Trigonal BaIn2P2 from first principles

This crystal was built from SrIn2P2 (R-3m) by replacing Sr by Ba.

Method
Structure relaxed by r2SCAN in our DFT code. Also run on that structure: the hybrid HSE06 (our DFT code). Relaxed separately: PBEsol (our DFT code).

Computing times, on virtual CPUs of a shared AMD EPYC server
Method | k-points | One run
r2SCAN (our DFT code) | 7×7×7 | 23 s on 1 CPU
PBEsol (our DFT code) | 7×7×7 | 18 s on 1 CPU
revTPSS (VASP) | 7×7×7 | not given
TASK (GPAW) | 7×7×7 | not given
HSE06 (our DFT code) | 4×4×4 | 30 s on 1 CPU
r2SCANh (VASP) | 4×4×4 | not given
One run is the wall time to compute the 5-atom cell from scratch, at fixed geometry with those k-points, plus any analysis of its bands, orbitals and charges, which differs between methods.

The formation energy's elemental references include orthorhombic P. For the thermal conductivity, force constants were fitted to randomly displaced supercells, with k-meshes of their own, for the phonons' Boltzmann equation with three-phonon, four-phonon and isotope scattering. The crystal is perfect, ordered and at its 0 K volume, and conduction and scattering by electrons are left out. With r2SCAN or PBEsol, half of about 90 measured crystals came within a fifth and nine in ten within a factor of 2, not counting the softest and most anharmonic, for which no value is given. A learned potential lacks long-range dipole forces, and is typically 10 to 25% from DFT.

Properties
Property | r2SCAN | HSE06 | PBEsol
Band gap (eV) | 0.42 | 0.62 | 0.04
Formation energy (eV/atom) | −0.767 | n/a | −0.605
Volume per atom (Å³) | 28.16 | n/a | 27.26
Mean lattice thermal conductivity at 300 K (W/(m K)) | 7.66 | n/a | n/a

In r2SCAN the gap is direct; the valence edge is mainly P p; the conduction edge is mainly P s and In s. TASK in the program GPAW disagrees on the band gap, giving 0.95 eV.

Experiment
A sample of this composition has been made, with a cell that fits P21/m (Rauscher et al., 2009).

Stability
At 0 K, r2SCAN finds no imaginary vibration at the zone centre.

Structure
The crystal is trigonal (R-3m). Its primitive cell in extended XYZ format, in Å:
5
Lattice="-2.1019 3.6407 0 2.1019 3.6407 0 -2.1019 -1.2136 -9.1985" pbc="T T T"
P 0 2.427 -2.117
P -2.102 3.641 -7.082
Ba 0 0 0
In -2.102 1.214 -5.993
In 0 4.854 -3.205